Relaxed structures: BaCoFeAs2

Films of BaCoFeAs2 with (100) faces were cut to different thicknesses. Each has the bulk's composition, and bare surfaces. The in-plane lattice was held at the bulk's, and all atoms relaxed.

The (100) surface of BaCoFeAs2 (I-4m2), 3.9 Å film, relaxed in PBEsol (VASP) (doubtful):
10
Lattice="3.8596 0 0 0 12.7139 0 0 0 14.9318" pbc="T T F"
As 1.93 2.35 5.85
As 1.93 10.312 6.174
Fe 0 3.28 6.598
Co 0 9.428 6.946
Ba 0 0.056 7.447
Ba 1.93 6.413 7.485
Co 1.93 3.072 7.986
Fe 1.93 9.637 8.334
As 0 3.955 8.758
As 0 8.707 9.082

The (100) surface of BaCoFeAs2 (I-4m2), 5.8 Å film, relaxed in PBEsol (VASP) (doubtful):
15
Lattice="3.8596 0 0 0 12.7139 0 0 0 16.8635" pbc="T T F"
Ba 1.93 6.451 6.233
As 1.93 2.194 6.524
As 1.93 10.445 6.455
Fe 0 3.342 6.726
Co 0 9.354 6.704
Co 1.93 3.494 8.432
As 0 4.774 8.432
As 0 7.968 8.432
Fe 1.93 9.248 8.432
Ba 0 12.654 8.432
Fe 0 3.342 10.138
Co 0 9.354 10.16
As 1.93 2.194 10.34
As 1.93 10.445 10.409
Ba 1.93 6.451 10.63

The (100) surface of BaCoFeAs2 (I-4m2), 7.7 Å film, relaxed in PBEsol (VASP) (doubtful):
20
Lattice="3.8596 0 0 0 12.7139 0 0 0 18.7953" pbc="T T F"
As 1.93 2.864 6.175
As 1.93 9.964 6.531
Ba 1.93 6.478 6.565
Fe 0 3.4 7.056
Co 0 8.977 7.097
Ba 0 12.539 7.576
Co 1.93 3.594 8.443
As 0 4.822 8.82
Fe 1.93 9.258 8.776
As 0 8.031 9.128
As 1.93 1.674 9.667
Fe 0 2.901 10.019
As 1.93 11.179 9.975
Co 0 9.951 10.352
Ba 1.93 6.182 11.219
Co 1.93 2.62 11.699
Fe 1.93 9.757 11.74
Ba 0 0.121 12.23
As 0 3.608 12.265
As 0 9.221 12.62
